Relaxed structures: La7Bi3N2

One point defect at a time was put into La7Bi3N2: Bi-on-La antisite (site 1 of 3); La vacancy (site 3 of 3); Bi vacancy (12-fold site). The perfect cell has 24 atoms. Its lattice was held, and the atoms relaxed.

A neutral Bi-on-La antisite (site 1 of 3) in La7Bi3N2 (I4/mmm), 24-atom cell, relaxed in r2SCAN:
{"group": "Cmmm", "cell": {"a": 7.164, "b": 27.065, "c": 7.164}, "sites": [["Bi", "2a", 0, 0, 0], ["Bi", "2b", 0, 0.5, 0], ["Bi", "2d", 0, 0, 0.5], ["Bi", "4i", 0, 0.3238, 0], ["Bi", "4j", 0, 0.1821, 0.5], ["La", "2c", 0, 0.5, 0.5], ["La", "4i", 0, 0.1998, 0], ["La", "4j", 0, 0.3116, 0.5], ["La", "16r", 0.2416, 0.0886, 0.2431], ["N", "4i", 0, 0.1208, 0], ["N", "4j", 0, 0.4003, 0.5]]}

A neutral Bi-on-La antisite (site 1 of 3) in La7Bi3N2 (I4/mmm), 24-atom cell, relaxed in PBEsol:
{"group": "Cmmm", "cell": {"a": 7.066, "b": 26.708, "c": 7.066}, "sites": [["Bi", "2a", 0, 0, 0], ["Bi", "2b", 0, 0.5, 0], ["Bi", "2d", 0, 0, 0.5], ["Bi", "4i", 0, 0.3241, 0], ["Bi", "4j", 0, 0.1819, 0.5], ["La", "2c", 0, 0.5, 0.5], ["La", "4i", 0, 0.2007, 0], ["La", "4j", 0, 0.3106, 0.5], ["La", "16r", 0.242, 0.089, 0.2439], ["N", "4i", 0, 0.1207, 0], ["N", "4j", 0, 0.4009, 0.5]]}

A neutral La vacancy (site 3 of 3) in La7Bi3N2 (I4/mmm), 24-atom cell, relaxed in r2SCAN:
23
Lattice="5.0659 5.0659 0 -5.0659 5.0659 0 -2.5329 2.5329 13.5327" pbc="T T T"
Bi -2.522 7.597 0.012
Bi 2.522 7.6 0.012
La 0 0.024 0.064
La 0 5.042 0.064
La 0 7.599 2.389
La -2.533 5.066 2.481
La 2.533 5.066 2.482
N 0.001 5.191 2.777
N -0.001 10.006 2.777
Bi -2.458 7.598 4.928
Bi 2.458 7.599 4.928
La 0 4.875 5.057
La -5.066 5.257 5.057
La -2.505 7.609 8.356
La 2.505 7.588 8.356
Bi 0.013 5.064 8.595
Bi -0.013 10.134 8.595
N -2.534 7.611 10.826
N 2.534 7.586 10.826
La -2.533 5.066 10.995
La -5.066 7.599 11.104
La 0 7.599 11.118
La -2.533 10.132 11.09

A neutral La vacancy (site 3 of 3) in La7Bi3N2 (I4/mmm), 24-atom cell, relaxed in PBEsol:
23
Lattice="4.9966 4.9966 0 -4.9966 4.9966 0 -2.4983 2.4983 13.354" pbc="T T T"
Bi -2.488 7.495 0.01
Bi 2.488 7.494 0.01
La 0.001 0.034 0.062
La -0.001 4.963 0.062
La -2.498 4.997 2.446
La 2.498 4.997 2.448
La 0 7.495 2.352
N 0 5.1 2.725
N 0 9.889 2.725
Bi -2.406 7.495 4.859
Bi 2.406 7.495 4.859
La 0 4.813 5.007
La -4.996 5.18 5.007
La -2.479 7.5 8.241
La 2.479 7.489 8.241
Bi 0.014 4.997 8.482
Bi -0.014 9.993 8.482
N -2.5 7.505 10.707
N 2.5 7.485 10.707
La -2.498 4.997 10.851
La -2.498 9.993 10.936
La -4.997 7.495 10.954
La 0 7.495 10.96

A neutral Bi vacancy (12-fold site) in La7Bi3N2 (I4/mmm), 24-atom cell, relaxed in r2SCAN:
{"group": "Cmmm", "cell": {"a": 7.164, "b": 27.065, "c": 7.164}, "sites": [["Bi", "2b", 0, 0.5, 0], ["Bi", "4i", 0, 0.3199, 0], ["Bi", "4j", 0, 0.1816, 0.5], ["La", "2a", 0, 0, 0], ["La", "2c", 0, 0.5, 0.5], ["La", "4i", 0, 0.1904, 0], ["La", "4j", 0, 0.3097, 0.5], ["La", "16r", 0.2483, 0.0892, 0.2516], ["N", "4i", 0, 0.0997, 0], ["N", "4j", 0, 0.4002, 0.5]]}

A neutral Bi vacancy (12-fold site) in La7Bi3N2 (I4/mmm), 24-atom cell, relaxed in PBEsol:
{"group": "Cmmm", "cell": {"a": 7.066, "b": 26.708, "c": 7.066}, "sites": [["Bi", "2b", 0, 0.5, 0], ["Bi", "4i", 0, 0.3206, 0], ["Bi", "4j", 0, 0.1815, 0.5], ["La", "2a", 0, 0, 0], ["La", "2c", 0, 0.5, 0.5], ["La", "4i", 0, 0.1911, 0], ["La", "4j", 0, 0.3093, 0.5], ["La", "16r", 0.2475, 0.0892, 0.2523], ["N", "4i", 0, 0.0994, 0], ["N", "4j", 0, 0.4007, 0.5]]}
